Relaxed structures: InGa3Se2S2

Biaxial strain was applied to InGa3Se2S2 in the (0001) plane. Positive strain is tensile. The atoms and the rest of the lattice relaxed, so that the only stress is the imposed one.

InGa3Se2S2 (P3m1), +1% biaxial strain in the (0001) plane, relaxed in PBE+D3(BJ) (GPAW):
{"group": "P3m1", "cell": {"a": 3.793, "c": 15.809}, "sites": [["Ga", "1b", "1/3", "2/3", 0.3302], ["Ga", "1c", "2/3", "1/3", 0.6785], ["Ga", "1c", "2/3", "1/3", 0.8339], ["In", "1b", "1/3", "2/3", 0.1646], ["S", "1b", "1/3", "2/3", 0.8972], ["S", "1c", "2/3", "1/3", 0.0868], ["Se", "1b", "1/3", "2/3", 0.6039], ["Se", "1c", "2/3", "1/3", 0.405]]}

InGa3Se2S2 (P3m1), +2% biaxial strain in the (0001) plane, relaxed in PBE+D3(BJ) (GPAW):
{"group": "P3m1", "cell": {"a": 3.83, "c": 15.711}, "sites": [["Ga", "1b", "1/3", "2/3", 0.3305], ["Ga", "1c", "2/3", "1/3", 0.6781], ["Ga", "1c", "2/3", "1/3", 0.8346], ["In", "1b", "1/3", "2/3", 0.1638], ["S", "1b", "1/3", "2/3", 0.897], ["S", "1c", "2/3", "1/3", 0.087], ["Se", "1b", "1/3", "2/3", 0.6042], ["Se", "1c", "2/3", "1/3", 0.4048]]}

InGa3Se2S2 (P3m1), +3% biaxial strain in the (0001) plane, relaxed in PBE+D3(BJ) (GPAW):
{"group": "P3m1", "cell": {"a": 3.868, "c": 15.609}, "sites": [["Ga", "1b", "1/3", "2/3", 0.3309], ["Ga", "1c", "2/3", "1/3", 0.6778], ["Ga", "1c", "2/3", "1/3", 0.8354], ["In", "1b", "1/3", "2/3", 0.1629], ["S", "1b", "1/3", "2/3", 0.8968], ["S", "1c", "2/3", "1/3", 0.0871], ["Se", "1b", "1/3", "2/3", 0.6046], ["Se", "1c", "2/3", "1/3", 0.4045]]}

InGa3Se2S2 (P3m1), +3% biaxial strain in the (0001) plane, other dimensions held, relaxed in PBE+D3(BJ) (GPAW):
{"group": "P3m1", "cell": {"a": 3.868, "c": 15.904}, "sites": [["Ga", "1b", "1/3", "2/3", 0.3297], ["Ga", "1c", "2/3", "1/3", 0.6788], ["Ga", "1c", "2/3", "1/3", 0.8339], ["In", "1b", "1/3", "2/3", 0.1644], ["S", "1b", "1/3", "2/3", 0.8946], ["S", "1c", "2/3", "1/3", 0.0896], ["Se", "1b", "1/3", "2/3", 0.6067], ["Se", "1c", "2/3", "1/3", 0.4023]]}
